Crystal record: Mo4S5Te2Se (Pm)

This crystal was derived from Mo4S5Se3 (Pm; itself made from MoS2 by substitution) by replacing 66.7% of the Se by Te in an ordered pattern.

How was it computed?
We optimised the atoms and lattice with plane-wave PBE+D3(BJ) in GPAW, keeping the symmetry. We then ran G0W0@PBEsol (VASP) on the result.

Computing times, on virtual CPUs of a shared server
Method | k-points | One run
PBE+D3(BJ) (GPAW) | 5×9×2 | 2.8 min on 6 CPUs
r2SCAN (VASP) | 5×9×2 | not given
HSE06@PBE (GPAW) | 3×5×1 | 2.2 min on 2 CPUs
G0W0@PBEsol (VASP) | 2×4×1 | not given
One run is the wall time to compute the 12-atom cell from scratch, at fixed geometry with those k-points, plus any analysis of its bands, orbitals and charges, which differs between methods.

The G0W0@PBEsol k-mesh misses a band edge, which was reached by a step of 0.09 eV along the PBE+D3(BJ) bands. Spin-orbit coupling is left out of the properties listed below, though the crystal holds Te. The formation energy's elemental references include the S8 molecule.

Where are the atoms?
The crystal is monoclinic (Pm). Its primitive cell in POSCAR format:
Mo4S5Te2Se
1.0
5.5953 0 0.0691
0 3.2472 0
0.1541 0 12.6886
S Te Se Mo
5 2 1 4
Direct
0.1856 0.5 0.6438
0.1748 0.5 0.8876
0.3284 0 0.1139
0.6716 0 0.883
0.8258 0.5 0.1118
0.3102 0 0.3855
0.6887 0 0.6133
0.8144 0.5 0.3661
0.152 0.5 0.2317
0.3403 0 0.7647
0.6563 0 0.2328
0.852 0.5 0.7658

What is known of its stability?
At 0 K, the machine-learned potential PET-MAD-S 1.6+D3(BJ) finds no imaginary vibration in a supercell of 24 atoms. Its PBE+D3(BJ) energy of mixing from Mo4S5Se3 and Mo4S5Te3 in the Pm structure is −8 meV/atom.

What does the calculation predict?
Method | Band gap (eV) | Formation energy (eV/atom) | Volume per atom (Å³)
PBE+D3(BJ) | 0.30 | −0.766 | 19.21
G0W0@PBEsol | 0.68 | n/a | n/a

In PBE+D3(BJ) the gap is indirect; the valence edge is mainly Mo d and S p; the conduction edge is mainly Mo d.